Relaxed structures: PdSe2

In PdSe2, a fraction x of the Pd atoms was replaced by Pt. Every composition used one cell of 9 atoms with 3 of these sites, and the atoms and the lattice relaxed.

Pd2PtSe6 (R-3), relaxed in rVV10 (our DFT code):
{"group": "R-3", "cell": {"a": 6.637, "c": 15.055}, "sites": [["Pd", "6c", 0, 0, 0.3338], ["Pt", "3a", 0, 0, 0], ["Se", "18f", 0.0007, 0.3354, 0.5789]]}

Pd2PtSe6 (R-3), relaxed in BEEF-vdW (VASP):
{"group": "R-3", "cell": {"a": 6.608, "c": 15.436}, "sites": [["Pd", "6c", 0, 0, 0.3338], ["Pt", "3a", 0, 0, 0], ["Se", "18f", 0.0011, 0.3358, 0.5818]]}

PdPt2Se6 (R-3), relaxed in r2SCAN+rVV10 (our DFT code):
{"group": "R-3", "cell": {"a": 6.483, "c": 15.24}, "sites": [["Pd", "3b", 0, 0, 0.5], ["Pt", "6c", 0, 0, 0.167], ["Se", "18f", 0.0007, 0.6681, 0.9182]]}

PdPt2Se6 (R-3), relaxed in rVV10 (our DFT code):
{"group": "R-3", "cell": {"a": 6.635, "c": 15.244}, "sites": [["Pd", "3b", 0, 0, 0.5], ["Pt", "6c", 0, 0, 0.167], ["Se", "18f", 0.0008, 0.6684, 0.9198]]}
